Relaxed structures: CdSn7O8

One point defect at a time was put into CdSn7O8: Sn vacancy (site 3 of 5); Sn vacancy (site 5 of 5). The perfect cell has 32 atoms. Its lattice was held, and the atoms relaxed.

CdSn7O8 (Amm2), relaxed in rVV10:
{"group": "Amm2", "cell": {"a": 3.901, "b": 7.792, "c": 19.499}, "sites": [["Cd", "2b", 0.5, 0, 0.0542], ["O", "2a", 0, 0, 0.2519], ["O", "2a", 0, 0, 0.5042], ["O", "2a", 0, 0, 0.7457], ["O", "2a", 0, 0, 0.9981], ["O", "4e", 0.5, 0.2372, 0.5009], ["O", "4e", 0.5, 0.2483, 0.2481], ["Sn", "2b", 0.5, 0, 0.3115], ["Sn", "2b", 0.5, 0, 0.5611], ["Sn", "2b", 0.5, 0, 0.8075], ["Sn", "4d", 0, 0.2456, 0.1897], ["Sn", "4d", 0, 0.2497, 0.4442]]}

A neutral Sn vacancy (site 3 of 5) in CdSn7O8 (Amm2), 32-atom cell, relaxed in r2SCAN+D3(BJ):
{"group": "Imm2", "cell": {"a": 7.546, "b": 7.636, "c": 18.981}, "sites": [["Cd", "2a", 0, 0, 0.3103], ["Cd", "2b", 0, 0.5, 0.8044], ["O", "4c", 0.2245, 0.5, 0.9972], ["O", "4c", 0.2411, 0, 0.0011], ["O", "4c", 0.248, 0.5, 0.2492], ["O", "4c", 0.2491, 0, 0.2474], ["O", "4d", 0, 0.2352, 0.7447], ["O", "4d", 0, 0.2421, 0.0046], ["O", "4d", 0, 0.2602, 0.2513], ["O", "4d", 0, 0.2724, 0.4956], ["Sn", "2a", 0, 0, 0.0608], ["Sn", "2a", 0, 0, 0.8066], ["Sn", "2b", 0, 0.5, 0.0608], ["Sn", "2b", 0, 0.5, 0.3096], ["Sn", "2b", 0, 0.5, 0.5574], ["Sn", "8e", 0.2445, 0.2454, 0.1911], ["Sn", "8e", 0.2457, 0.2423, 0.4455]]}

A neutral Sn vacancy (site 3 of 5) in CdSn7O8 (Amm2), 32-atom cell, relaxed in rVV10:
{"group": "Imm2", "cell": {"a": 7.792, "b": 7.802, "c": 19.499}, "sites": [["Cd", "2a", 0, 0, 0.9439], ["Cd", "2b", 0, 0.5, 0.9483], ["O", "4c", 0.2282, 0.5, 0.2546], ["O", "4c", 0.2348, 0, 0.5023], ["O", "4c", 0.2379, 0.5, 0.4986], ["O", "4c", 0.2393, 0, 0.2477], ["O", "4d", 0, 0.2432, 0.2468], ["O", "4d", 0, 0.2493, 0.0005], ["O", "4d", 0, 0.2513, 0.4972], ["O", "4d", 0, 0.279, 0.7585], ["Sn", "2a", 0, 0, 0.19], ["Sn", "2a", 0, 0, 0.4409], ["Sn", "2b", 0, 0.5, 0.1927], ["Sn", "2b", 0, 0.5, 0.4394], ["Sn", "2b", 0, 0.5, 0.6942], ["Sn", "8e", 0.2475, 0.2438, 0.8053], ["Sn", "8e", 0.2491, 0.2467, 0.0572]]}

A neutral Sn vacancy (site 5 of 5) in CdSn7O8 (Amm2), 32-atom cell, relaxed in r2SCAN+D3(BJ):
{"group": "Imm2", "cell": {"a": 7.546, "b": 7.636, "c": 18.981}, "sites": [["Cd", "2a", 0, 0, 0.3041], ["Cd", "2b", 0, 0.5, 0.7994], ["O", "4c", 0.2325, 0.5, 0.2473], ["O", "4c", 0.2447, 0, 0.2408], ["O", "4c", 0.2486, 0, 0.9954], ["O", "4c", 0.2489, 0, 0.5052], ["O", "4d", 0, 0.248, 0.5009], ["O", "4d", 0, 0.2486, 0.7447], ["O", "4d", 0, 0.253, 0.001], ["O", "4d", 0, 0.2558, 0.2518], ["Sn", "2a", 0, 0, 0.0617], ["Sn", "2a", 0, 0, 0.5665], ["Sn", "2b", 0, 0.5, 0.0674], ["Sn", "2b", 0, 0.5, 0.3055], ["Sn", "2b", 0, 0.5, 0.5607], ["Sn", "8e", 0.243, 0.2416, 0.6959], ["Sn", "8e", 0.2497, 0.2438, 0.4415]]}

A neutral Sn vacancy (site 5 of 5) in CdSn7O8 (Amm2), 32-atom cell, relaxed in rVV10:
{"group": "Imm2", "cell": {"a": 7.792, "b": 7.802, "c": 19.499}, "sites": [["Cd", "2a", 0, 0, 0.947], ["Cd", "2b", 0, 0.5, 0.9509], ["O", "4c", 0.2433, 0.5, 0.4962], ["O", "4c", 0.2473, 0, 0.7514], ["O", "4c", 0.2476, 0.5, 0.7504], ["O", "4c", 0.2483, 0, 0.5043], ["O", "4d", 0, 0.2455, 0.0051], ["O", "4d", 0, 0.2488, 0.2544], ["O", "4d", 0, 0.2508, 0.7468], ["O", "4d", 0, 0.2667, 0.4993], ["Sn", "2a", 0, 0, 0.1902], ["Sn", "2a", 0, 0, 0.6874], ["Sn", "2b", 0, 0.5, 0.1916], ["Sn", "2b", 0, 0.5, 0.4453], ["Sn", "2b", 0, 0.5, 0.686], ["Sn", "8e", 0.2417, 0.2416, 0.5522], ["Sn", "8e", 0.245, 0.2509, 0.8096]]}
